Crystal record: ScInGa2Al4P8 (Pm)

ScInGa2Al4P8 was built from InGaAl2N4 (Pm; itself made from AlN by substitution) by replacing N by P, then replacing 50% of the In by Sc in an ordered pattern.

How was it computed?
Structure relaxed by r2SCAN in the program VASP. Also run on that structure: the hybrid PBE0 (VASP). Relaxed separately: PBEsol (VASP).

Computing times, on virtual CPUs of a shared Intel Xeon server
Method | k-points | One run
r2SCAN (VASP) | 4×7×2 | not given
PBEsol (VASP) | 4×7×2 | not given
rSCAN (GPAW) | 4×7×2 | 9.8 min on 8 CPUs
PBE0 (VASP) | 2×4×1 | not given
One run is the wall time to compute the 16-atom cell from scratch, at fixed geometry with those k-points, plus any analysis of its bands, orbitals and charges, which differs between methods.

The formation energy's elemental references include orthorhombic P.

What does the calculation predict?
Band gap (eV): r2SCAN gives 1.39, PBE0 gives 2.57, PBEsol gives 1.02
Formation energy (eV/atom): r2SCAN gives −0.662, PBEsol gives −0.499
Volume per atom (Å³): r2SCAN gives 21.69, PBEsol gives 21.52
Harmonic-mean electron mass (m_e): r2SCAN gives 0.642, PBEsol gives 0.598
Harmonic-mean hole mass (m_e): r2SCAN gives 0.42, PBEsol gives 0.38

In r2SCAN the gap is indirect; the valence edge is mainly P p.

What is known of its stability?
At 0 K, the machine-learned potential PET-OMat-S+D3(BJ) finds a vibration that is very soft or unstable.

Where are the atoms?
The crystal is monoclinic (Pm). Its primitive cell in POSCAR format:
ScInGa2Al4P8
1.0
0 6.4369 -0.0094
3.9208 0 0
0 0.0184 -13.7484
P Al Ga Sc In
8 4 2 1 1
Direct
0.1051 0.5 0.9155
0.6307 0 0.8176
0.1237 0 0.6676
0.6236 0.5 0.58
0.1297 0.5 0.4285
0.6004 0 0.3359
0.1303 0 0.1586
0.6328 0.5 0.0957
0.9972 0 0.8303
0.4957 0 0.6588
0.4947 0.5 0.419
0.0004 0.5 0.0824
0.9948 0.5 0.5879
0.4985 0 0.1712
0.5079 0.5 0.9175
0.9943 0 0.3333